Relaxed structures: MgZn2O3

Biaxial strain was applied to MgZn2O3 in the (001) plane. Positive strain is tensile. The atoms and the rest of the lattice relaxed, so that the only stress is the imposed one.

MgZn2O3 (I-4m2), relaxed in PBEsol+U (VASP):
{"group": "I-4m2", "cell": {"a": 3.197, "c": 13.374}, "sites": [["Mg", "2b", 0, 0, 0.5], ["O", "2c", 0, 0.5, 0.25], ["O", "4f", 0, 0.5, 0.5852], ["Zn", "4e", 0, 0, 0.1679]]}

MgZn2O3 (I-4m2), relaxed in MS1 (VASP):
{"group": "I-4m2", "cell": {"a": 3.259, "c": 13.602}, "sites": [["Mg", "2b", 0, 0, 0.5], ["O", "2c", 0, 0.5, 0.25], ["O", "4f", 0, 0.5, 0.5816], ["Zn", "4e", 0, 0, 0.1663]]}

MgZn2O3 (I-4m2), relaxed in LDA (SIESTA):
{"group": "I-4m2", "cell": {"a": 3.209, "c": 13.291}, "sites": [["Mg", "2b", 0, 0, 0.5], ["O", "2c", 0, 0.5, 0.25], ["O", "4f", 0, 0.5, 0.5834], ["Zn", "4e", 0, 0, 0.1669]]}

MgZn2O3 (I-4m2), -2% biaxial strain in the (001) plane, relaxed in r2SCAN (VASP):
{"group": "I-4m2", "cell": {"a": 3.172, "c": 13.97}, "sites": [["Mg", "2b", 0, 0, 0.5], ["O", "2c", 0, 0.5, 0.25], ["O", "4f", 0, 0.5, 0.5817], ["Zn", "4e", 0, 0, 0.1661]]}

MgZn2O3 (I-4m2), -2% biaxial strain in the (001) plane, relaxed in PBEsol (Quantum ESPRESSO):
{"group": "I-4m2", "cell": {"a": 3.174, "c": 13.922}, "sites": [["Mg", "2b", 0, 0, 0.5], ["O", "2c", 0, 0.5, 0.25], ["O", "4f", 0, 0.5, 0.5824], ["Zn", "4e", 0, 0, 0.1664]]}

MgZn2O3 (I-4m2), -2% biaxial strain in the (001) plane, relaxed in PBEsol+U (VASP):
{"group": "I-4m2", "cell": {"a": 3.133, "c": 13.767}, "sites": [["Mg", "2b", 0, 0, 0.5], ["O", "2c", 0, 0.5, 0.25], ["O", "4f", 0, 0.5, 0.585], ["Zn", "4e", 0, 0, 0.1678]]}

MgZn2O3 (I-4m2), -2% biaxial strain in the (001) plane, relaxed in MS1 (VASP):
{"group": "I-4m2", "cell": {"a": 3.194, "c": 13.988}, "sites": [["Mg", "2b", 0, 0, 0.5], ["O", "2c", 0, 0.5, 0.25], ["O", "4f", 0, 0.5, 0.5816], ["Zn", "4e", 0, 0, 0.1665]]}

MgZn2O3 (I-4m2), -2% biaxial strain in the (001) plane, relaxed in LDA (SIESTA):
{"group": "I-4m2", "cell": {"a": 3.145, "c": 13.723}, "sites": [["Mg", "2b", 0, 0, 0.5], ["O", "2c", 0, 0.5, 0.25], ["O", "4f", 0, 0.5, 0.5832], ["Zn", "4e", 0, 0, 0.1668]]}

MgZn2O3 (I-4m2), -1% biaxial strain in the (001) plane, relaxed in r2SCAN (VASP):
{"group": "I-4m2", "cell": {"a": 3.204, "c": 13.768}, "sites": [["Mg", "2b", 0, 0, 0.5], ["O", "2c", 0, 0.5, 0.25], ["O", "4f", 0, 0.5, 0.5818], ["Zn", "4e", 0, 0, 0.1663]]}

MgZn2O3 (I-4m2), -1% biaxial strain in the (001) plane, relaxed in PBEsol (Quantum ESPRESSO):
{"group": "I-4m2", "cell": {"a": 3.206, "c": 13.719}, "sites": [["Mg", "2b", 0, 0, 0.5], ["O", "2c", 0, 0.5, 0.25], ["O", "4f", 0, 0.5, 0.5825], ["Zn", "4e", 0, 0, 0.1664]]}

MgZn2O3 (I-4m2), -1% biaxial strain in the (001) plane, relaxed in PBEsol+U (VASP):
{"group": "I-4m2", "cell": {"a": 3.165, "c": 13.575}, "sites": [["Mg", "2b", 0, 0, 0.5], ["O", "2c", 0, 0.5, 0.25], ["O", "4f", 0, 0.5, 0.5851], ["Zn", "4e", 0, 0, 0.1678]]}

MgZn2O3 (I-4m2), -1% biaxial strain in the (001) plane, relaxed in MS1 (VASP):
{"group": "I-4m2", "cell": {"a": 3.227, "c": 13.805}, "sites": [["Mg", "2b", 0, 0, 0.5], ["O", "2c", 0, 0.5, 0.25], ["O", "4f", 0, 0.5, 0.5816], ["Zn", "4e", 0, 0, 0.1662]]}

MgZn2O3 (I-4m2), -1% biaxial strain in the (001) plane, relaxed in LDA (SIESTA):
{"group": "I-4m2", "cell": {"a": 3.177, "c": 13.509}, "sites": [["Mg", "2b", 0, 0, 0.5], ["O", "2c", 0, 0.5, 0.25], ["O", "4f", 0, 0.5, 0.5833], ["Zn", "4e", 0, 0, 0.1669]]}

MgZn2O3 (I-4m2), +1% biaxial strain in the (001) plane, relaxed in r2SCAN (VASP):
{"group": "I-4m2", "cell": {"a": 3.269, "c": 13.342}, "sites": [["Mg", "2b", 0, 0, 0.5], ["O", "2c", 0, 0.5, 0.25], ["O", "4f", 0, 0.5, 0.5818], ["Zn", "4e", 0, 0, 0.1661]]}

MgZn2O3 (I-4m2), +1% biaxial strain in the (001) plane, relaxed in PBEsol (Quantum ESPRESSO):
{"group": "I-4m2", "cell": {"a": 3.271, "c": 13.29}, "sites": [["Mg", "2b", 0, 0, 0.5], ["O", "2c", 0, 0.5, 0.25], ["O", "4f", 0, 0.5, 0.5826], ["Zn", "4e", 0, 0, 0.1664]]}

MgZn2O3 (I-4m2), +1% biaxial strain in the (001) plane, relaxed in PBEsol+U (VASP):
{"group": "I-4m2", "cell": {"a": 3.229, "c": 13.164}, "sites": [["Mg", "2b", 0, 0, 0.5], ["O", "2c", 0, 0.5, 0.25], ["O", "4f", 0, 0.5, 0.5853], ["Zn", "4e", 0, 0, 0.1679]]}

MgZn2O3 (I-4m2), +1% biaxial strain in the (001) plane, relaxed in MS1 (VASP):
{"group": "I-4m2", "cell": {"a": 3.292, "c": 13.381}, "sites": [["Mg", "2b", 0, 0, 0.5], ["O", "2c", 0, 0.5, 0.25], ["O", "4f", 0, 0.5, 0.5816], ["Zn", "4e", 0, 0, 0.1661]]}

MgZn2O3 (I-4m2), +1% biaxial strain in the (001) plane, relaxed in LDA (SIESTA):
{"group": "I-4m2", "cell": {"a": 3.241, "c": 13.062}, "sites": [["Mg", "2b", 0, 0, 0.5], ["O", "2c", 0, 0.5, 0.25], ["O", "4f", 0, 0.5, 0.5835], ["Zn", "4e", 0, 0, 0.167]]}

MgZn2O3 (I-4m2), +2% biaxial strain in the (001) plane, relaxed in r2SCAN (VASP):
{"group": "I-4m2", "cell": {"a": 3.301, "c": 13.112}, "sites": [["Mg", "2b", 0, 0, 0.5], ["O", "2c", 0, 0.5, 0.25], ["O", "4f", 0, 0.5, 0.5818], ["Zn", "4e", 0, 0, 0.1662]]}

MgZn2O3 (I-4m2), +2% biaxial strain in the (001) plane, relaxed in PBEsol (Quantum ESPRESSO):
{"group": "I-4m2", "cell": {"a": 3.303, "c": 13.063}, "sites": [["Mg", "2b", 0, 0, 0.5], ["O", "2c", 0, 0.5, 0.25], ["O", "4f", 0, 0.5, 0.5826], ["Zn", "4e", 0, 0, 0.1664]]}

MgZn2O3 (I-4m2), +2% biaxial strain in the (001) plane, relaxed in PBEsol+U (VASP):
{"group": "I-4m2", "cell": {"a": 3.261, "c": 12.944}, "sites": [["Mg", "2b", 0, 0, 0.5], ["O", "2c", 0, 0.5, 0.25], ["O", "4f", 0, 0.5, 0.5854], ["Zn", "4e", 0, 0, 0.168]]}

MgZn2O3 (I-4m2), +2% biaxial strain in the (001) plane, relaxed in MS1 (VASP):
{"group": "I-4m2", "cell": {"a": 3.324, "c": 13.14}, "sites": [["Mg", "2b", 0, 0, 0.5], ["O", "2c", 0, 0.5, 0.25], ["O", "4f", 0, 0.5, 0.5814], ["Zn", "4e", 0, 0, 0.166]]}

MgZn2O3 (I-4m2), +2% biaxial strain in the (001) plane, relaxed in LDA (SIESTA):
{"group": "I-4m2", "cell": {"a": 3.273, "c": 12.827}, "sites": [["Mg", "2b", 0, 0, 0.5], ["O", "2c", 0, 0.5, 0.25], ["O", "4f", 0, 0.5, 0.5836], ["Zn", "4e", 0, 0, 0.167]]}

MgZn2O3 (I-4m2), +2% biaxial strain in the (001) plane, other dimensions held, relaxed in r2SCAN (VASP):
{"group": "I-4m2", "cell": {"a": 3.301, "c": 13.558}, "sites": [["Mg", "2b", 0, 0, 0.5], ["O", "2c", 0, 0.5, 0.25], ["O", "4f", 0, 0.5, 0.582], ["Zn", "4e", 0, 0, 0.1663]]}

MgZn2O3 (I-4m2), +2% biaxial strain in the (001) plane, other dimensions held, relaxed in PBEsol (Quantum ESPRESSO):
{"group": "I-4m2", "cell": {"a": 3.303, "c": 13.509}, "sites": [["Mg", "2b", 0, 0, 0.5], ["O", "2c", 0, 0.5, 0.25], ["O", "4f", 0, 0.5, 0.5828], ["Zn", "4e", 0, 0, 0.1666]]}

MgZn2O3 (I-4m2), +2% biaxial strain in the (001) plane, other dimensions held, relaxed in PBEsol+U (VASP):
{"group": "I-4m2", "cell": {"a": 3.261, "c": 13.371}, "sites": [["Mg", "2b", 0, 0, 0.5], ["O", "2c", 0, 0.5, 0.25], ["O", "4f", 0, 0.5, 0.5854], ["Zn", "4e", 0, 0, 0.1681]]}

MgZn2O3 (I-4m2), +2% biaxial strain in the (001) plane, other dimensions held, relaxed in MS1 (VASP):
{"group": "I-4m2", "cell": {"a": 3.324, "c": 13.602}, "sites": [["Mg", "2b", 0, 0, 0.5], ["O", "2c", 0, 0.5, 0.25], ["O", "4f", 0, 0.5, 0.5815], ["Zn", "4e", 0, 0, 0.1659]]}

MgZn2O3 (I-4m2), +2% biaxial strain in the (001) plane, other dimensions held, relaxed in LDA (SIESTA):
{"group": "I-4m2", "cell": {"a": 3.273, "c": 13.291}, "sites": [["Mg", "2b", 0, 0, 0.5], ["O", "2c", 0, 0.5, 0.25], ["O", "4f", 0, 0.5, 0.5838], ["Zn", "4e", 0, 0, 0.1672]]}
